Relaxed structures: Mg2ScPd2

In Mg2ScPd2, every Mg atom was replaced by Al, Zn or Ag. Each began in the structure of Mg2ScPd2, and the atoms and the lattice relaxed within its symmetry.

Mg2ScPd2 (C2/m), relaxed in LDA (VASP):
{"group": "C2/m", "cell": {"a": 7.772, "b": 4.499, "c": 5.419, "beta": 118.23}, "sites": [["Mg", "4i", 0.2143, 0, 0.6411], ["Pd", "4i", 0.0989, 0.5, 0.7955], ["Sc", "2a", 0, 0, 0]]}

Mg2ScPd2 (C2/m), relaxed in HSE03 (our DFT code):
{"group": "C2/m", "cell": {"a": 7.866, "b": 4.621, "c": 5.505, "beta": 117.35}, "sites": [["Mg", "4i", 0.2173, 0, 0.6443], ["Pd", "4i", 0.1015, 0.5, 0.7976], ["Sc", "2a", 0, 0, 0]]}

Mg2ScPd2 (C2/m), relaxed in HSE06 (our DFT code):
{"group": "C2/m", "cell": {"a": 7.875, "b": 4.608, "c": 5.51, "beta": 117.65}, "sites": [["Mg", "4i", 0.2165, 0, 0.6441], ["Pd", "4i", 0.1012, 0.5, 0.7986], ["Sc", "2a", 0, 0, 0]]}

Al2ScPd2 (C2/m), relaxed in LDA (VASP):
{"group": "C2/m", "cell": {"a": 7.877, "b": 4.513, "c": 4.715, "beta": 106.24}, "sites": [["Al", "4i", 0.2292, 0.5, 0.334], ["Pd", "4i", 0.1218, 0.5, 0.7845], ["Sc", "2a", 0, 0, 0]]}

Al2ScPd2 (C2/m), relaxed in r2SCAN (our DFT code):
{"group": "C2/m", "cell": {"a": 8.029, "b": 4.563, "c": 4.772, "beta": 106.03}, "sites": [["Al", "4i", 0.2253, 0.5, 0.3345], ["Pd", "4i", 0.1234, 0.5, 0.7867], ["Sc", "2a", 0, 0, 0]]}

Al2ScPd2 (C2/m), relaxed in HSE06 (our DFT code):
{"group": "C2/m", "cell": {"a": 8.022, "b": 4.576, "c": 4.773, "beta": 106.27}, "sites": [["Al", "4i", 0.2248, 0.5, 0.335], ["Pd", "4i", 0.125, 0.5, 0.7887], ["Sc", "2a", 0, 0, 0]]}

Al2ScPd2 (C2/m), relaxed in WC (SIESTA):
{"group": "C2/m", "cell": {"a": 7.955, "b": 4.562, "c": 4.78, "beta": 106.87}, "sites": [["Al", "4i", 0.2313, 0.5, 0.3371], ["Pd", "4i", 0.1218, 0.5, 0.7864], ["Sc", "2a", 0, 0, 0]]}

Zn2ScPd2 (C2/m), relaxed in LDA (VASP):
{"group": "C2/m", "cell": {"a": 7.537, "b": 4.435, "c": 4.843, "beta": 112.06}, "sites": [["Pd", "4i", 0.1173, 0.5, 0.796], ["Sc", "2a", 0, 0, 0], ["Zn", "4i", 0.2425, 0, 0.6332]]}

Zn2ScPd2 (C2/m), relaxed in HSE06 (our DFT code):
{"group": "C2/m", "cell": {"a": 7.69, "b": 4.535, "c": 4.974, "beta": 112.0}, "sites": [["Pd", "4i", 0.1193, 0.5, 0.7981], ["Sc", "2a", 0, 0, 0], ["Zn", "4i", 0.2457, 0, 0.637]]}

Zn2ScPd2 (C2/m), relaxed in WC (SIESTA):
{"group": "C2/m", "cell": {"a": 7.454, "b": 4.44, "c": 5.089, "beta": 115.72}, "sites": [["Pd", "4i", 0.1029, 0.5, 0.7937], ["Sc", "2a", 0, 0, 0], ["Zn", "4i", 0.2122, 0, 0.6186]]}

Ag2ScPd2 (C2/m), relaxed in LDA (VASP):
{"group": "C2/m", "cell": {"a": 8.677, "b": 3.964, "c": 6.159, "beta": 131.88}, "sites": [["Ag", "4i", 0.1954, 0, 0.5993], ["Pd", "4i", 0.0971, 0.5, 0.8017], ["Sc", "2a", 0, 0, 0]]}

Ag2ScPd2 (C2/m), relaxed in r2SCAN (our DFT code):
{"group": "C2/m", "cell": {"a": 8.789, "b": 4.037, "c": 6.256, "beta": 131.02}, "sites": [["Ag", "4i", 0.1953, 0, 0.5997], ["Pd", "4i", 0.0972, 0.5, 0.8041], ["Sc", "2a", 0, 0, 0]]}

Ag2ScPd2 (C2/m), relaxed in r2SCAN-L (VASP):
{"group": "C2/m", "cell": {"a": 8.846, "b": 4.062, "c": 6.3, "beta": 131.04}, "sites": [["Ag", "4i", 0.1954, 0, 0.5994], ["Pd", "4i", 0.0976, 0.5, 0.8049], ["Sc", "2a", 0, 0, 0]]}

Ag2ScPd2 (C2/m), relaxed in HSE03 (our DFT code):
{"group": "C2/m", "cell": {"a": 8.744, "b": 4.078, "c": 6.243, "beta": 130.25}, "sites": [["Ag", "4i", 0.1951, 0, 0.6], ["Pd", "4i", 0.0975, 0.5, 0.8061], ["Sc", "2a", 0, 0, 0]]}

Ag2ScPd2 (C2/m), relaxed in HSE06 (our DFT code):
{"group": "C2/m", "cell": {"a": 8.733, "b": 4.074, "c": 6.238, "beta": 130.17}, "sites": [["Ag", "4i", 0.1951, 0, 0.5999], ["Pd", "4i", 0.0977, 0.5, 0.8063], ["Sc", "2a", 0, 0, 0]]}

Ag2ScPd2 (C2/m), relaxed in WC (SIESTA):
{"group": "C2/m", "cell": {"a": 8.737, "b": 4.022, "c": 6.206, "beta": 131.17}, "sites": [["Ag", "4i", 0.1957, 0, 0.5999], ["Pd", "4i", 0.0977, 0.5, 0.8035], ["Sc", "2a", 0, 0, 0]]}

Al2ScPd2 (C2/m), held on the lattice of Mg2ScPd2, relaxed in PBEsol (our DFT code):
{"group": "C2/m", "cell": {"a": 7.856, "b": 4.547, "c": 5.484, "beta": 118.21}, "sites": [["Al", "4i", 0.2212, 0, 0.6569], ["Pd", "4i", 0.0956, 0.5, 0.7768], ["Sc", "2a", 0, 0, 0]]}

Al2ScPd2 (C2/m), held on the lattice of Mg2ScPd2, relaxed in LDA (VASP):
{"group": "C2/m", "cell": {"a": 7.77, "b": 4.5, "c": 5.417, "beta": 118.19}, "sites": [["Al", "4i", 0.2219, 0, 0.6573], ["Pd", "4i", 0.0962, 0.5, 0.7764], ["Sc", "2a", 0, 0, 0]]}

Al2ScPd2 (C2/m), held on the lattice of Mg2ScPd2, relaxed in r2SCAN (our DFT code):
{"group": "C2/m", "cell": {"a": 7.917, "b": 4.562, "c": 5.54, "beta": 118.43}, "sites": [["Al", "4i", 0.2189, 0, 0.6545], ["Pd", "4i", 0.0933, 0.5, 0.7762], ["Sc", "2a", 0, 0, 0]]}

Al2ScPd2 (C2/m), held on the lattice of Mg2ScPd2, relaxed in HSE06 (our DFT code):
{"group": "C2/m", "cell": {"a": 7.876, "b": 4.607, "c": 5.511, "beta": 117.66}, "sites": [["Al", "4i", 0.2228, 0, 0.658], ["Pd", "4i", 0.0972, 0.5, 0.7766], ["Sc", "2a", 0, 0, 0]]}

Al2ScPd2 (C2/m), held on the lattice of Mg2ScPd2, relaxed in WC (SIESTA):
{"group": "C2/m", "cell": {"a": 7.87, "b": 4.554, "c": 5.509, "beta": 118.22}, "sites": [["Al", "4i", 0.219, 0, 0.6527], ["Pd", "4i", 0.0944, 0.5, 0.777], ["Sc", "2a", 0, 0, 0]]}
